Relaxed structures: Ba8AuN2

The amount of Sr in Ba8AuN2 was varied, by putting it in place of one Ba atom (6-fold site) in cells of 33, 22 and 11 atoms. In each cell the atoms and the lattice relaxed.

Ba8AuN2 (C2/m), relaxed in PBEsol:
{"group": "C2/m", "cell": {"a": 15.689, "b": 9.667, "c": 7.299, "beta": 92.87}, "sites": [["Au", "2a", 0, 0, 0], ["Ba", "4i", 0.1624, 0, 0.3041], ["Ba", "4i", 0.1771, 0.5, 0.251], ["Ba", "8j", 0.1031, 0.21, 0.7523], ["N", "4i", 0.1748, 0, 0.6462]]}

Ba8AuN2 (C2/m), relaxed in HSE06:
{"group": "C2/m", "cell": {"a": 15.883, "b": 10.215, "c": 7.565, "beta": 93.19}, "sites": [["Au", "2a", 0, 0, 0], ["Ba", "4i", 0.1628, 0, 0.3173], ["Ba", "4i", 0.1723, 0.5, 0.2546], ["Ba", "8j", 0.1089, 0.1993, 0.7564], ["N", "4i", 0.1796, 0, 0.6477]]}

Ba8AuN2 (C2/m), relaxed in HSEsol:
{"group": "C2/m", "cell": {"a": 15.745, "b": 9.988, "c": 7.41, "beta": 92.89}, "sites": [["Au", "2a", 0, 0, 0], ["Ba", "4i", 0.1622, 0, 0.3118], ["Ba", "4i", 0.1747, 0.5, 0.2539], ["Ba", "8j", 0.1065, 0.203, 0.7552], ["N", "4i", 0.1772, 0, 0.6472]]}

Sr substituting for Ba (6-fold site) in Ba8AuN2 (C2/m), 4.17% Sr, relaxed in r2SCAN:
33
Lattice="-7.7801 4.9041 -7.468 8.5961 4.9183 -7.4132 0.3963 -9.8211 -7.4403" pbc="T T T"
N 3.712 0.001 -17.504
Ba -1.655 0.017 -17.202
Ba 2.598 -2.052 -16.689
Ba 2.589 2.043 -16.681
Au 0.811 -0.02 -14.852
Ba 7.235 -2.817 -13.071
Ba -0.935 7.786 -13.065
Ba 3.771 -4.897 -13.005
Ba -0.963 -2.089 -13.032
Ba -4.431 -0.008 -13.041
Ba -0.96 2.022 -13.026
Ba 3.748 4.913 -13.008
Ba -4.876 -4.911 -12.586
Ba 3.321 -0.001 -12.564
N 6.087 -4.879 -12.25
N -2.131 -0.036 -12.24
N -4.848 4.923 -10.1
N 3.337 -0.002 -10.047
Ba -2.106 -0.053 -9.728
Ba 6.108 4.936 -9.733
Ba 2.158 -7.747 -9.279
Sr -2.627 -4.92 -9.35
Ba 2.153 -2.055 -9.263
Ba 5.642 -0.004 -9.26
Ba 2.17 2.057 -9.265
Ba -6.003 2.864 -9.301
Ba -2.539 4.922 -9.325
Au -7.765 4.913 -7.479
Au 0.397 0.013 -7.438
Ba -1.373 -2.068 -5.639
Ba -1.378 2.063 -5.612
Ba 2.899 0.015 -5.143
N -2.533 -0.004 -4.834

Sr substituting for Ba (6-fold site) in Ba8AuN2 (C2/m), 4.17% Sr, relaxed in PBEsol:
33
Lattice="-7.5747 4.7167 -7.2947 8.3771 4.7228 -7.2544 0.3965 -9.4355 -7.2722" pbc="T T T"
N 3.638 0.001 -17.13
Ba -1.629 0.016 -16.765
Ba 2.514 -2.026 -16.347
Ba 2.505 2.02 -16.343
Au 0.801 -0.014 -14.524
Ba 7.088 -2.657 -12.754
Ba -4.344 0.002 -12.754
Ba 3.646 -4.703 -12.724
Ba -0.899 -2.051 -12.711
Ba -0.896 2.007 -12.709
Ba 3.626 4.72 -12.731
Ba -0.879 7.425 -12.74
Ba -4.713 -4.717 -12.351
Ba 3.266 0 -12.331
N 5.929 -4.691 -11.967
N -2.076 -0.023 -11.955
N -4.705 4.732 -9.876
N 3.269 -0.003 -9.834
Ba -2.064 -0.038 -9.461
Ba 5.93 4.734 -9.472
Ba 2.085 -7.391 -9.094
Sr -2.515 -4.725 -9.126
Ba 2.075 -2.029 -9.082
Ba 5.545 -0.009 -9.056
Ba 2.097 2.031 -9.086
Ba -5.871 2.698 -9.118
Ba -2.429 4.729 -9.098
Au 0.397 0.016 -7.269
Au -7.562 4.718 -7.305
Ba -1.302 -2.041 -5.485
Ba -1.305 2.037 -5.45
Ba 2.856 0.015 -5.074
N -2.471 -0.004 -4.713

Sr substituting for Ba (6-fold site) in Ba8AuN2 (C2/m), 4.17% Sr, relaxed in HSE06:
33
Lattice="-7.7255 4.9034 -7.5383 8.6229 4.9288 -7.5664 0.4269 -9.8212 -7.5462" pbc="T T T"
N 3.835 0.01 -17.773
Ba -1.575 0.023 -17.491
Ba 2.71 -2.024 -16.953
Ba 2.697 2.032 -16.946
Au -7.28 -4.907 -15.093
Au 0.882 -0.015 -15.075
Ba 7.254 -2.831 -13.284
Ba 3.785 -4.893 -13.21
Ba -0.92 -2.064 -13.204
Ba -4.399 -0.009 -13.205
Ba -0.921 2.003 -13.201
Ba 3.772 4.921 -13.215
Ba -0.884 7.816 -13.242
Ba -4.795 -4.91 -12.688
Ba 3.381 0.006 -12.713
N 6.093 -4.873 -12.455
N -2.107 -0.033 -12.409
N 3.423 0.003 -10.211
N -4.739 4.929 -10.225
Ba 6.145 4.937 -9.956
Ba -2.06 -0.047 -9.909
Sr -2.54 -4.918 -9.461
Ba -2.44 4.928 -9.45
Ba 2.223 -7.765 -9.433
Ba 2.224 -2.028 -9.419
Ba 5.72 0.001 -9.43
Ba 2.24 2.042 -9.422
Ba -5.911 2.891 -9.42
Au 0.435 0.018 -7.55
Ba -1.368 -2.044 -5.708
Ba -1.374 2.042 -5.674
Ba 2.93 0.021 -5.185
N -2.546 -0.005 -4.89

Sr substituting for Ba (6-fold site) in Ba8AuN2 (C2/m), 4.17% Sr, relaxed in HSEsol:
33
Lattice="-7.6194 4.8326 -7.4064 8.4655 4.8509 -7.3981 0.4076 -9.6766 -7.3985" pbc="T T T"
N 3.728 0.006 -17.419
Ba -1.592 0.019 -17.117
Ba 2.611 -2.016 -16.616
Ba 2.6 2.017 -16.609
Au -7.193 -4.836 -14.814
Au 0.837 -0.017 -14.775
Ba 7.13 -2.776 -13.009
Ba -4.368 -0.005 -12.956
Ba -0.886 7.678 -12.982
Ba 3.687 -4.821 -12.943
Ba -0.919 -2.052 -12.947
Ba -0.919 1.993 -12.944
Ba 3.669 4.847 -12.946
Ba -4.737 -4.836 -12.486
Ba 3.307 0.005 -12.49
N 5.978 -4.805 -12.197
N -2.094 -0.032 -12.167
N 3.338 0.001 -10.004
N -4.695 4.856 -10.036
Ba -2.056 -0.047 -9.684
Ba 6.016 4.859 -9.711
Sr -2.507 -4.847 -9.283
Ba -2.412 4.853 -9.27
Ba 2.153 -7.632 -9.244
Ba 2.15 -2.02 -9.229
Ba 5.619 -0.003 -9.232
Ba 2.166 2.028 -9.231
Ba -5.854 2.829 -9.247
Au 0.411 0.015 -7.4
Ba -1.343 -2.034 -5.595
Ba -1.347 2.03 -5.565
Ba 2.878 0.019 -5.111
N -2.509 -0.004 -4.797

Sr substituting for Ba (6-fold site) in Ba8AuN2 (C2/m), 6.25% Sr, relaxed in r2SCAN:
22
Lattice="0 -9.7946 0 -7.7825 4.8973 -7.4535 8.5894 -4.8973 -7.3977" pbc="T T T"
Ba -0.952 -7.725 -13.07
Ba -0.952 -2.07 -13.07
N -2.104 0 -12.276
N 3.306 -9.795 -10.041
Ba -2.06 0 -9.757
Ba 6.079 -4.897 -9.664
Sr 5.558 -9.795 -9.288
Ba -2.55 -4.897 -9.278
Ba 2.18 -7.747 -9.232
Ba 2.18 -2.048 -9.232
Au -7.762 -4.897 -7.455
Au 0.395 0 -7.402
Ba -1.366 -7.737 -5.565
Ba 3.359 -4.897 -5.564
Ba -1.366 -2.057 -5.565
Ba -4.828 0 -5.595
Ba 2.918 -9.795 -5.135
Ba -5.266 -4.897 -5.138
N -2.532 0 -4.775
N 2.93 -9.795 -2.623
Ba 1.76 -7.737 -1.833
Ba 1.76 -2.057 -1.833

Sr substituting for Ba (6-fold site) in Ba8AuN2 (C2/m), 6.25% Sr, relaxed in PBEsol:
22
Lattice="0 -9.4043 0 -7.5799 4.7022 -7.287 8.3732 -4.7022 -7.2402" pbc="T T T"
Ba -0.894 -7.358 -12.75
Ba -0.894 -2.046 -12.75
N -2.05 0 -11.995
N 3.229 -9.404 -9.84
Ba -2.029 0 -9.495
Ba 5.91 -4.702 -9.409
Sr 5.449 -9.404 -9.08
Ba 2.097 -7.38 -9.064
Ba -2.446 -4.702 -9.069
Ba 2.097 -2.025 -9.064
Au -7.562 -4.702 -7.286
Au 0.39 0 -7.244
Ba 3.244 -4.702 -5.453
Ba -4.729 0 -5.481
Ba -1.295 -7.373 -5.416
Ba -1.295 -2.032 -5.416
Ba 2.864 -9.404 -5.067
Ba -5.108 -4.702 -5.075
N -2.467 0 -4.661
N 2.862 -9.404 -2.573
Ba 1.687 -7.371 -1.818
Ba 1.687 -2.033 -1.818

Sr substituting for Ba (6-fold site) in Ba8AuN2 (C2/m), 6.25% Sr, relaxed in HSE06:
22
Lattice="0 -9.8372 0 -7.7138 4.9186 -7.5252 8.5774 -4.9186 -7.5355" pbc="T T T"
Ba -0.931 -7.788 -13.241
Ba -0.931 -2.049 -13.241
N -2.095 0 -12.436
N 3.378 -9.837 -10.191
Ba 6.08 -4.919 -9.876
Ba -2.021 0 -9.932
Sr 5.62 -9.837 -9.433
Ba 2.244 -7.806 -9.377
Ba -2.442 -4.919 -9.403
Ba 2.244 -2.031 -9.377
Au -7.692 -4.919 -7.527
Au 0.423 0 -7.51
Ba 3.309 -4.919 -5.65
Ba -1.37 -7.799 -5.631
Ba -1.37 -2.038 -5.631
Ba -4.838 0 -5.648
Ba 2.931 -9.837 -5.169
Ba -5.206 -4.919 -5.136
N -2.55 0 -4.836
N 2.978 -9.837 -2.671
Ba 1.796 -7.8 -1.873
Ba 1.796 -2.037 -1.873

Sr substituting for Ba (6-fold site) in Ba8AuN2 (C2/m), 6.25% Sr, relaxed in HSEsol:
22
Lattice="0 -9.6995 0 -7.5973 4.8497 -7.3943 8.4187 -4.8497 -7.3743" pbc="T T T"
Ba -0.924 -7.663 -12.985
Ba -0.924 -2.036 -12.985
N -2.08 0 -12.196
N 3.301 -9.699 -9.991
Ba -2.013 0 -9.708
Ba 5.952 -4.85 -9.641
Sr 5.527 -9.699 -9.245
Ba 2.174 -7.681 -9.193
Ba -2.399 -4.85 -9.228
Ba 2.174 -2.019 -9.193
Au -7.576 -4.85 -7.395
Au 0.404 0 -7.364
Ba -1.344 -7.674 -5.526
Ba 3.224 -4.85 -5.532
Ba -1.344 -2.025 -5.526
Ba -4.786 0 -5.548
Ba 2.881 -9.699 -5.097
Ba -5.12 -4.85 -5.082
N -2.514 0 -4.746
N 2.92 -9.699 -2.616
Ba 1.747 -7.674 -1.833
Ba 1.747 -2.025 -1.833

Sr substituting for Ba (6-fold site) in Ba8AuN2 (C2/m), 12.5% Sr, relaxed in r2SCAN:
11
Lattice="-0.4126 0 7.3919 8.3275 -4.7536 0.0249 8.3275 4.7536 0.0249" pbc="T T T"
Au 0.012 0 0.021
Ba 6.588 -2.676 1.855
Ba 11.466 0 1.85
Ba 6.588 2.676 1.855
Ba 2.553 0 2.28
N 13.766 0 2.658
N 2.467 0 4.772
Ba 13.74 0 5.172
Ba 9.663 -2.702 5.587
Sr 4.707 0 5.572
Ba 9.663 2.702 5.587

Sr substituting for Ba (6-fold site) in Ba8AuN2 (C2/m), 12.5% Sr, relaxed in PBEsol:
11
Lattice="-0.3973 0 7.2416 8.0022 -4.6524 0.0236 8.0022 4.6524 0.0236" pbc="T T T"
Au 0.013 0 0.021
Ba 6.322 -2.606 1.831
Ba 10.893 0 1.816
Ba 6.322 2.606 1.831
Ba 2.491 0 2.199
N 13.165 0 2.605
N 2.431 0 4.671
Ba 13.167 0 5.099
Sr 4.645 0 5.449
Ba 9.294 -2.624 5.461
Ba 9.294 2.624 5.461

Sr substituting for Ba (6-fold site) in Ba8AuN2 (C2/m), 12.5% Sr, relaxed in HSE06:
11
Lattice="-0.4495 0 7.5052 8.2443 -4.8033 -0.0208 8.2443 4.8033 -0.0208" pbc="T T T"
Au 0.015 0 0.019
Ba 6.46 -2.752 1.847
Ba 11.243 0 1.823
Ba 6.46 2.752 1.847
Ba 2.537 0 2.356
N 13.535 0 2.618
N 2.49 0 4.835
Ba 13.557 0 5.119
Ba 9.589 -2.772 5.614
Sr 4.721 0 5.627
Ba 9.589 2.772 5.614

Sr substituting for Ba (6-fold site) in Ba8AuN2 (C2/m), 12.5% Sr, relaxed in HSEsol:
11
Lattice="-0.4183 0 7.3547 8.1364 -4.7202 0.0077 8.1364 4.7202 0.0077" pbc="T T T"
Au 0.015 0 0.02
Ba 6.41 -2.677 1.837
Ba 11.117 0 1.823
Ba 6.41 2.677 1.837
Ba 2.512 0 2.279
N 13.391 0 2.616
N 2.451 0 4.743
Ba 13.396 0 5.101
Ba 9.453 -2.698 5.531
Sr 4.664 0 5.531
Ba 9.453 2.698 5.531
